Relaxed structures: Fe2Co4InAl

Biaxial strain was applied to Fe2Co4InAl in the (0001) plane. Positive strain is tensile. Indices refer to the conventional cell of the ordered crystal (R-3m). On the cubic axes of the simpler crystal in which Al and In aren't told apart, (0001) is of the type {111}. The atoms and the rest of the lattice relaxed, so that the only stress is the imposed one.

Fe2Co4InAl (R-3m), +1.2% biaxial strain in the (0001) plane, spin-polarized, relaxed in PBEsol (VASP):
{"group": "R-3m", "cell": {"a": 4.108, "c": 19.914}, "sites": [["Al", "3b", 0, 0, 0.5], ["Co", "6c", 0, 0, 0.129], ["Co", "6c", 0, 0, 0.38], ["Fe", "6c", 0, 0, 0.2481], ["In", "3a", 0, 0, 0]]}

Fe2Co4InAl (R-3m), +2.4% biaxial strain in the (0001) plane, spin-polarized, relaxed in PBEsol (VASP):
{"group": "R-3m", "cell": {"a": 4.156, "c": 19.778}, "sites": [["Al", "3b", 0, 0, 0.5], ["Co", "6c", 0, 0, 0.1292], ["Co", "6c", 0, 0, 0.3793], ["Fe", "6c", 0, 0, 0.2484], ["In", "3a", 0, 0, 0]]}

Fe2Co4InAl (R-3m), +3.6% biaxial strain in the (0001) plane, spin-polarized, relaxed in PBEsol (VASP):
{"group": "R-3m", "cell": {"a": 4.205, "c": 19.66}, "sites": [["Al", "3b", 0, 0, 0.5], ["Co", "6c", 0, 0, 0.1295], ["Co", "6c", 0, 0, 0.3787], ["Fe", "6c", 0, 0, 0.2487], ["In", "3a", 0, 0, 0]]}

Fe2Co4InAl (R-3m), +3.6% biaxial strain in the (0001) plane, other dimensions held, spin-polarized, relaxed in PBEsol (VASP):
{"group": "R-3m", "cell": {"a": 4.205, "c": 20.077}, "sites": [["Al", "3b", 0, 0, 0.5], ["Co", "6c", 0, 0, 0.1293], ["Co", "6c", 0, 0, 0.3796], ["Fe", "6c", 0, 0, 0.2481], ["In", "3a", 0, 0, 0]]}
